Relaxed structures: PbSiS3

The amount of Bi in PbSiS3 was varied, by putting it in place of one Si atom in cells of 40 and 20 atoms. In each cell the atoms and the lattice relaxed.

Bi substituting for Si in PbSiS3 (R3c), 12.5% Bi, relaxed in PBEsol (GPAW):
{"group": "R3", "cell": {"a": 13.313, "c": 20.977}, "sites": [["Bi", "3a", 0, 0, 0.8471], ["Pb", "3a", 0, 0, 0.1426], ["Pb", "3a", 0, 0, 0.6473], ["Pb", "9b", 0.0139, 0.513, 0.1478], ["Pb", "9b", 0.015, 0.5204, 0.6383], ["S", "9b", 0.0033, 0.1904, 0.0765], ["S", "9b", 0.012, 0.1767, 0.7364], ["S", "9b", 0.0131, 0.3447, 0.237], ["S", "9b", 0.0208, 0.8469, 0.2376], ["S", "9b", 0.0266, 0.6793, 0.7367], ["S", "9b", 0.1642, 0.0233, 0.3975], ["S", "9b", 0.1661, 0.6838, 0.2365], ["S", "9b", 0.1842, 0.1426, 0.9082], ["Si", "3a", 0, 0, 0.3938], ["Si", "9b", 0.0028, 0.4954, 0.9014], ["Si", "9b", 0.1617, 0.3364, 0.736]]}

Bi substituting for Si in PbSiS3 (R3c), 25% Bi, relaxed in PBEsol (GPAW):
20
Lattice="-6.6889 0 0 -3.3445 -5.7928 0 3.3445 -1.9309 13.7821" pbc="T T T"
Pb -3.344 -1.931 0.665
S -7.872 -5.576 1.809
S -4.613 -4.03 1.809
S -0.893 -1.98 1.809
Bi -3.344 -5.793 3.182
Pb -6.689 -3.862 3.546
S -5.575 -5.995 5.489
S -2.404 -3.76 5.489
Si -3.344 -1.931 5.487
S -5.398 -1.831 5.489
Pb -3.344 -5.793 7.472
S -0.802 -5.752 8.862
Si 0 -3.862 8.936
S -4.651 -3.611 8.862
S -1.236 -2.223 8.862
Pb -3.344 -1.931 10.965
Si -3.344 -5.793 12.336
S -5.378 -5.518 12.252
S -2.09 -4.169 12.252
S 0.779 -1.898 12.252
